Relaxed structures: In3GaTe2Se2

Biaxial strain was applied to In3GaTe2Se2 in the (010) plane. Positive strain is tensile. Indices refer to the conventional cell of the ordered crystal (F222). On the tetragonal axes of the simpler crystal in which Se and Te aren't told apart, (010) is of the type {110}. The atoms and the rest of the lattice relaxed, so that the only stress is the imposed one.

In3GaTe2Se2 (F222), unstable to distortion according to a learned potential, relaxed in PBE (VASP):
{"group": "F222", "cell": {"a": 7.054, "b": 11.697, "c": 11.802}, "sites": [["Ga", "4a", 0, 0, 0], ["In", "4b", 0, 0, 0.5], ["In", "8j", 0.01, 0.25, 0.75], ["Se", "8i", 0.25, 0.075, 0.75], ["Te", "8h", 0.25, 0.25, 0.0654]]}

In3GaTe2Se2 (F222), -1.5% biaxial strain in the (010) plane, relaxed in PBE (VASP):
{"group": "F222", "cell": {"a": 6.948, "b": 11.625, "c": 11.814}, "sites": [["Ga", "4a", 0, 0, 0], ["In", "4b", 0, 0, 0.5], ["In", "8j", 0.0099, 0.25, 0.25], ["Se", "8h", 0.25, 0.25, 0.075], ["Te", "8i", 0.25, 0.0621, 0.75]]}

In3GaTe2Se2 (F222), -0.75% biaxial strain in the (010) plane, relaxed in PBE (VASP):
{"group": "F222", "cell": {"a": 7.001, "b": 11.713, "c": 11.755}, "sites": [["Ga", "4a", 0, 0, 0], ["In", "4b", 0, 0, 0.5], ["In", "8j", 0.0099, 0.25, 0.25], ["Se", "8h", 0.25, 0.25, 0.0751], ["Te", "8i", 0.25, 0.0638, 0.75]]}

In3GaTe2Se2 (F222), +0.75% biaxial strain in the (010) plane, relaxed in PBE (VASP):
{"group": "F222", "cell": {"a": 7.107, "b": 11.64, "c": 11.89}, "sites": [["Ga", "4a", 0, 0, 0], ["In", "4b", 0, 0, 0.5], ["In", "8j", 0.01, 0.25, 0.75], ["Se", "8i", 0.25, 0.075, 0.75], ["Te", "8h", 0.25, 0.25, 0.067]]}

In3GaTe2Se2 (F222), +1.5% biaxial strain in the (010) plane, relaxed in PBE (VASP):
{"group": "F222", "cell": {"a": 7.16, "b": 11.582, "c": 11.979}, "sites": [["Ga", "4a", 0, 0, 0], ["In", "4b", 0, 0, 0.5], ["In", "8j", 0.0101, 0.25, 0.75], ["Se", "8i", 0.25, 0.075, 0.75], ["Te", "8h", 0.25, 0.25, 0.0687]]}

In3GaTe2Se2 (F222), +1.5% biaxial strain in the (010) plane, other dimensions held, relaxed in PBE (VASP):
{"group": "F222", "cell": {"a": 7.16, "b": 11.698, "c": 11.979}, "sites": [["Ga", "4a", 0, 0, 0], ["In", "4b", 0, 0, 0.5], ["In", "8j", 0.0102, 0.25, 0.75], ["Se", "8i", 0.25, 0.0765, 0.75], ["Te", "8h", 0.25, 0.25, 0.0687]]}
